Relaxed structures: La2IrRhP2O2

In La2IrRhP2O2, one Rh atom in 4 was replaced by Mn, Mo or In. All runs used one cell of 32 atoms, in which the atoms and the lattice relaxed.

La2IrRhP2O2 (P-4m2), relaxed in r2SCAN:
{"group": "P-4m2", "cell": {"a": 4.016, "c": 8.631}, "sites": [["Ir", "1b", 0.5, 0.5, 0], ["La", "2g", 0, 0.5, 0.3555], ["O", "1c", 0.5, 0.5, 0.5], ["O", "1d", 0, 0, 0.5], ["P", "2g", 0, 0.5, 0.8562], ["Rh", "1a", 0, 0, 0]]}

La2IrRhP2O2 (P-4m2), relaxed in PBEsol:
{"group": "P-4m2", "cell": {"a": 3.98, "c": 8.51}, "sites": [["Ir", "1b", 0.5, 0.5, 0], ["La", "2g", 0, 0.5, 0.3543], ["O", "1c", 0.5, 0.5, 0.5], ["O", "1d", 0, 0, 0.5], ["P", "2g", 0, 0.5, 0.8519], ["Rh", "1a", 0, 0, 0]]}

La2IrRhP2O2 (P-4m2), relaxed in HSE06:
{"group": "P-4m2", "cell": {"a": 3.978, "c": 8.66}, "sites": [["Ir", "1b", 0.5, 0.5, 0], ["La", "2g", 0, 0.5, 0.3556], ["O", "1c", 0.5, 0.5, 0.5], ["O", "1d", 0, 0, 0.5], ["P", "2g", 0, 0.5, 0.8547], ["Rh", "1a", 0, 0, 0]]}

Mn substituting for Rh in La2IrRhP2O2 (P-4m2), 1 in 4, relaxed in r2SCAN:
{"group": "I-4m2", "cell": {"a": 8.002, "c": 17.264}, "sites": [["Ir", "8g", 0.2496, 0.2496, 0.5], ["La", "8i", 0, 0.2491, 0.1779], ["La", "8i", 0, 0.2508, 0.6769], ["Mn", "2a", 0, 0, 0], ["O", "2c", 0, 0.5, 0.25], ["O", "2d", 0, 0.5, 0.75], ["O", "4e", 0, 0, 0.2517], ["O", "8h", 0.2493, 0.2507, 0.75], ["P", "8i", 0, 0.2328, 0.9296], ["P", "8i", 0, 0.2509, 0.4287], ["Rh", "2b", 0, 0, 0.5], ["Rh", "4f", 0, 0.5, 0.0007]]}

Mn substituting for Rh in La2IrRhP2O2 (P-4m2), 1 in 4, relaxed in PBEsol:
{"group": "I-4m2", "cell": {"a": 7.945, "c": 16.989}, "sites": [["Ir", "8g", 0.2496, 0.2496, 0.5], ["La", "8i", 0, 0.249, 0.1774], ["La", "8i", 0, 0.251, 0.6763], ["Mn", "2a", 0, 0, 0], ["O", "2c", 0, 0.5, 0.25], ["O", "2d", 0, 0.5, 0.75], ["O", "4e", 0, 0, 0.2517], ["O", "8h", 0.2493, 0.2507, 0.75], ["P", "8i", 0, 0.2335, 0.928], ["P", "8i", 0, 0.2508, 0.4269], ["Rh", "2b", 0, 0, 0.5], ["Rh", "4f", 0, 0.5, 0.0006]]}

Mn substituting for Rh in La2IrRhP2O2 (P-4m2), 1 in 4, relaxed in HSE06:
{"group": "I-4m2", "cell": {"a": 7.973, "c": 17.19}, "sites": [["Ir", "8g", 0.2493, 0.2493, 0.5], ["La", "8i", 0, 0.2489, 0.1779], ["La", "8i", 0, 0.2506, 0.6771], ["Mn", "2a", 0, 0, 0], ["O", "2c", 0, 0.5, 0.25], ["O", "2d", 0, 0.5, 0.75], ["O", "4e", 0, 0, 0.2517], ["O", "8h", 0.2492, 0.2508, 0.75], ["P", "8i", 0, 0.2309, 0.93], ["P", "8i", 0, 0.2509, 0.4291], ["Rh", "2b", 0, 0, 0.5], ["Rh", "4f", 0, 0.5, 0.0003]]}

Mo substituting for Rh in La2IrRhP2O2 (P-4m2), 1 in 4, relaxed in r2SCAN:
{"group": "I-4m2", "cell": {"a": 8.074, "c": 17.205}, "sites": [["Ir", "8g", 0.2461, 0.2461, 0.5], ["La", "8i", 0, 0.249, 0.179], ["La", "8i", 0, 0.2517, 0.6771], ["Mo", "2a", 0, 0, 0], ["O", "2c", 0, 0.5, 0.25], ["O", "2d", 0, 0.5, 0.75], ["O", "4e", 0, 0, 0.2516], ["O", "8h", 0.2497, 0.2503, 0.75], ["P", "8i", 0, 0.2458, 0.928], ["P", "8i", 0, 0.2487, 0.429], ["Rh", "2b", 0, 0, 0.5], ["Rh", "4f", 0, 0.5, 0.0038]]}

Mo substituting for Rh in La2IrRhP2O2 (P-4m2), 1 in 4, relaxed in PBEsol:
{"group": "I-4m2", "cell": {"a": 8.018, "c": 16.919}, "sites": [["Ir", "8g", 0.2462, 0.2462, 0.5], ["La", "8i", 0, 0.249, 0.1785], ["La", "8i", 0, 0.2517, 0.6767], ["Mo", "2a", 0, 0, 0], ["O", "2c", 0, 0.5, 0.25], ["O", "2d", 0, 0.5, 0.75], ["O", "4e", 0, 0, 0.2515], ["O", "8h", 0.2496, 0.2504, 0.75], ["P", "8i", 0, 0.2469, 0.9265], ["P", "8i", 0, 0.2484, 0.427], ["Rh", "2b", 0, 0, 0.5], ["Rh", "4f", 0, 0.5, 0.0039]]}

Mo substituting for Rh in La2IrRhP2O2 (P-4m2), 1 in 4, relaxed in HSE06:
{"group": "I-4m2", "cell": {"a": 8.043, "c": 17.162}, "sites": [["Ir", "8g", 0.2458, 0.2458, 0.5], ["La", "8i", 0, 0.2489, 0.1793], ["La", "8i", 0, 0.2518, 0.6773], ["Mo", "2a", 0, 0, 0], ["O", "2c", 0, 0.5, 0.25], ["O", "2d", 0, 0.5, 0.75], ["O", "4e", 0, 0, 0.2518], ["O", "8h", 0.2496, 0.2504, 0.75], ["P", "8i", 0, 0.2443, 0.928], ["P", "8i", 0, 0.2484, 0.4295], ["Rh", "2b", 0, 0, 0.5], ["Rh", "4f", 0, 0.5, 0.0034]]}

In substituting for Rh in La2IrRhP2O2 (P-4m2), 1 in 4, relaxed in r2SCAN (doubtful):
{"group": "I-4m2", "cell": {"a": 8.177, "c": 17.052}, "sites": [["In", "2a", 0, 0, 0], ["Ir", "8g", 0.2436, 0.2436, 0.5], ["La", "8i", 0, 0.25, 0.1793], ["La", "8i", 0, 0.2514, 0.6782], ["O", "2c", 0, 0.5, 0.25], ["O", "2d", 0, 0.5, 0.75], ["O", "4e", 0, 0, 0.25], ["O", "8h", 0.2496, 0.2504, 0.25], ["P", "8i", 0, 0.2481, 0.4295], ["P", "8i", 0, 0.2672, 0.925], ["Rh", "2b", 0, 0, 0.5], ["Rh", "4f", 0, 0.5, 0.0056]]}

In substituting for Rh in La2IrRhP2O2 (P-4m2), 1 in 4, relaxed in PBEsol:
{"group": "I-4m2", "cell": {"a": 8.078, "c": 16.884}, "sites": [["In", "2a", 0, 0, 0], ["Ir", "8g", 0.2453, 0.2453, 0.5], ["La", "8i", 0, 0.2503, 0.1785], ["La", "8i", 0, 0.2509, 0.6778], ["O", "2c", 0, 0.5, 0.25], ["O", "2d", 0, 0.5, 0.75], ["O", "4e", 0, 0, 0.2493], ["O", "8h", 0.2495, 0.2505, 0.25], ["P", "8i", 0, 0.2468, 0.4269], ["P", "8i", 0, 0.269, 0.9223], ["Rh", "2b", 0, 0, 0.5], ["Rh", "4f", 0, 0.5, 0.0059]]}

In substituting for Rh in La2IrRhP2O2 (P-4m2), 1 in 4, relaxed in HSE06:
{"group": "I-4m2", "cell": {"a": 8.137, "c": 17.043}, "sites": [["In", "2a", 0, 0, 0], ["Ir", "8g", 0.2433, 0.2433, 0.5], ["La", "8i", 0, 0.2495, 0.1798], ["La", "8i", 0, 0.2523, 0.6782], ["O", "2c", 0, 0.5, 0.25], ["O", "2d", 0, 0.5, 0.75], ["O", "4e", 0, 0, 0.2508], ["O", "8h", 0.2498, 0.2502, 0.25], ["P", "8i", 0, 0.2483, 0.4305], ["P", "8i", 0, 0.2665, 0.9239], ["Rh", "2b", 0, 0, 0.5], ["Rh", "4f", 0, 0.5, 0.0051]]}
